Relaxed structures: HfZrN2

In HfZrN2, every Hf atom was replaced by Ti or Nb. Each began in the structure of HfZrN2, and the atoms and the lattice relaxed within its symmetry.

HfZrN2 (P-6m2), relaxed in WC (Quantum ESPRESSO):
{"group": "P-6m2", "cell": {"a": 3.149, "c": 5.427}, "sites": [["Hf", "1d", "1/3", "2/3", 0.5], ["N", "2i", "2/3", "1/3", 0.2535], ["Zr", "1a", 0, 0, 0]]}

TiZrN2 (P-6m2), relaxed in WC (Quantum ESPRESSO):
{"group": "P-6m2", "cell": {"a": 3.052, "c": 5.265}, "sites": [["N", "2i", "2/3", "1/3", 0.2632], ["Ti", "1d", "1/3", "2/3", 0.5], ["Zr", "1a", 0, 0, 0]]}

NbZrN2 (P-6m2), relaxed in WC (Quantum ESPRESSO):
{"group": "P-6m2", "cell": {"a": 3.047, "c": 5.529}, "sites": [["N", "2i", "2/3", "1/3", 0.2605], ["Nb", "1d", "1/3", "2/3", 0.5], ["Zr", "1a", 0, 0, 0]]}

NbZrN2 (P-6m2), relaxed in PBE (CP2K):
{"group": "P-6m2", "cell": {"a": 3.082, "c": 5.59}, "sites": [["N", "2i", "2/3", "1/3", 0.2604], ["Nb", "1d", "1/3", "2/3", 0.5], ["Zr", "1a", 0, 0, 0]]}

TiZrN2 (P-6m2), held on the lattice of HfZrN2, relaxed in PBEsol (our DFT code):
{"group": "P-6m2", "cell": {"a": 3.145, "c": 5.416}, "sites": [["N", "2i", "2/3", "1/3", 0.2611], ["Ti", "1d", "1/3", "2/3", 0.5], ["Zr", "1a", 0, 0, 0]]}

TiZrN2 (P-6m2), held on the lattice of HfZrN2, relaxed in WC (Quantum ESPRESSO):
{"group": "P-6m2", "cell": {"a": 3.149, "c": 5.427}, "sites": [["N", "2i", "2/3", "1/3", 0.2612], ["Ti", "1d", "1/3", "2/3", 0.5], ["Zr", "1a", 0, 0, 0]]}

TiZrN2 (P-6m2), held on the lattice of HfZrN2, relaxed in r2SCAN (our DFT code):
{"group": "P-6m2", "cell": {"a": 3.164, "c": 5.459}, "sites": [["N", "2i", "2/3", "1/3", 0.2605], ["Ti", "1d", "1/3", "2/3", 0.5], ["Zr", "1a", 0, 0, 0]]}

TiZrN2 (P-6m2), held on the lattice of HfZrN2, relaxed in PBE (CP2K):
{"group": "P-6m2", "cell": {"a": 3.174, "c": 5.476}, "sites": [["N", "2i", "2/3", "1/3", 0.261], ["Ti", "1d", "1/3", "2/3", 0.5], ["Zr", "1a", 0, 0, 0]]}
